Relaxed structures: Zr2Ti2Hf3Si5

Hydrostatic pressure was applied to Zr2Ti2Hf3Si5. The atoms and the lattice relaxed at each pressure.

Zr2Ti2Hf3Si5 (C2), at 1.5 GPa, relaxed in r2SCAN (VASP):
{"group": "C2", "cell": {"a": 9.504, "b": 8.49, "c": 5.18, "beta": 90.88}, "sites": [["Hf", "2a", 0, 0.0906, 0], ["Hf", "4c", 0.2441, 0.6652, 0.2684], ["Si", "2a", 0, 0.7751, 0], ["Si", "2b", 0, 0.256, 0.5], ["Si", "2b", 0, 0.5686, 0.5], ["Si", "4c", 0.2496, 0.4941, 0.7498], ["Ti", "4c", 0.2473, 0.8164, 0.77], ["Zr", "2a", 0, 0.445, 0], ["Zr", "2b", 0, 0.9131, 0.5]]}

Zr2Ti2Hf3Si5 (C2), at 1.5 GPa, relaxed in PBEsol (VASP):
{"group": "C2", "cell": {"a": 9.456, "b": 8.439, "c": 5.108, "beta": 90.72}, "sites": [["Hf", "2a", 0, 0.086, 0], ["Hf", "4c", 0.2442, 0.6666, 0.2652], ["Si", "2a", 0, 0.7686, 0], ["Si", "2b", 0, 0.2558, 0.5], ["Si", "2b", 0, 0.5708, 0.5], ["Si", "4c", 0.248, 0.4969, 0.7474], ["Ti", "4c", 0.2485, 0.82, 0.7676], ["Zr", "2a", 0, 0.439, 0], ["Zr", "2b", 0, 0.9131, 0.5]]}

Zr2Ti2Hf3Si5 (C2), at 3 GPa, relaxed in r2SCAN (VASP):
{"group": "C2", "cell": {"a": 9.473, "b": 8.457, "c": 5.16, "beta": 90.92}, "sites": [["Hf", "2a", 0, 0.0902, 0], ["Hf", "4c", 0.2441, 0.6651, 0.2678], ["Si", "2a", 0, 0.7744, 0], ["Si", "2b", 0, 0.2568, 0.5], ["Si", "2b", 0, 0.5692, 0.5], ["Si", "4c", 0.2492, 0.4942, 0.7493], ["Ti", "4c", 0.2473, 0.8165, 0.7694], ["Zr", "2a", 0, 0.4444, 0], ["Zr", "2b", 0, 0.9134, 0.5]]}

Zr2Ti2Hf3Si5 (C2), at 3 GPa, relaxed in PBEsol (VASP):
{"group": "C2", "cell": {"a": 9.427, "b": 8.409, "c": 5.087, "beta": 90.7}, "sites": [["Hf", "2a", 0, 0.0852, 0], ["Hf", "4c", 0.2442, 0.6668, 0.2646], ["Si", "2a", 0, 0.7675, 0], ["Si", "2b", 0, 0.2561, 0.5], ["Si", "2b", 0, 0.5709, 0.5], ["Si", "4c", 0.2476, 0.4973, 0.7471], ["Ti", "4c", 0.2487, 0.8204, 0.767], ["Zr", "2a", 0, 0.4381, 0], ["Zr", "2b", 0, 0.9132, 0.5]]}

Zr2Ti2Hf3Si5 (C2), at 4.5 GPa, relaxed in r2SCAN (VASP):
{"group": "C2", "cell": {"a": 9.445, "b": 8.423, "c": 5.14, "beta": 91.0}, "sites": [["Hf", "2a", 0, 0.0901, 0], ["Hf", "4c", 0.2442, 0.6649, 0.2674], ["Si", "2a", 0, 0.774, 0], ["Si", "2b", 0, 0.2577, 0.5], ["Si", "2b", 0, 0.5701, 0.5], ["Si", "4c", 0.249, 0.494, 0.7492], ["Ti", "4c", 0.2472, 0.8161, 0.769], ["Zr", "2a", 0, 0.4442, 0], ["Zr", "2b", 0, 0.914, 0.5]]}

Zr2Ti2Hf3Si5 (C2), at 4.5 GPa, relaxed in PBEsol (VASP):
{"group": "C2", "cell": {"a": 9.399, "b": 8.379, "c": 5.067, "beta": 90.73}, "sites": [["Hf", "2a", 0, 0.0847, 0], ["Hf", "4c", 0.2442, 0.6668, 0.2641], ["Si", "2a", 0, 0.7666, 0], ["Si", "2b", 0, 0.2566, 0.5], ["Si", "2b", 0, 0.5713, 0.5], ["Si", "4c", 0.2473, 0.4975, 0.7467], ["Ti", "4c", 0.2488, 0.8206, 0.7665], ["Zr", "2a", 0, 0.4374, 0], ["Zr", "2b", 0, 0.9135, 0.5]]}

Zr2Ti2Hf3Si5 (C2), at 6 GPa, relaxed in r2SCAN (VASP):
{"group": "C2", "cell": {"a": 9.416, "b": 8.394, "c": 5.121, "beta": 91.02}, "sites": [["Hf", "2a", 0, 0.0896, 0], ["Hf", "4c", 0.2442, 0.6649, 0.2668], ["Si", "2a", 0, 0.7732, 0], ["Si", "2b", 0, 0.2582, 0.5], ["Si", "2b", 0, 0.5703, 0.5], ["Si", "4c", 0.2486, 0.4942, 0.7484], ["Ti", "4c", 0.2473, 0.8165, 0.7684], ["Zr", "2a", 0, 0.4434, 0], ["Zr", "2b", 0, 0.9141, 0.5]]}

Zr2Ti2Hf3Si5 (C2), at 6 GPa, relaxed in PBEsol (VASP):
{"group": "C2", "cell": {"a": 9.372, "b": 8.351, "c": 5.047, "beta": 90.77}, "sites": [["Hf", "2a", 0, 0.0843, 0], ["Hf", "4c", 0.2443, 0.6667, 0.2637], ["Si", "2a", 0, 0.7659, 0], ["Si", "2b", 0, 0.2572, 0.5], ["Si", "2b", 0, 0.5719, 0.5], ["Si", "4c", 0.247, 0.4975, 0.7464], ["Ti", "4c", 0.2489, 0.8207, 0.766], ["Zr", "2a", 0, 0.4369, 0], ["Zr", "2b", 0, 0.9139, 0.5]]}
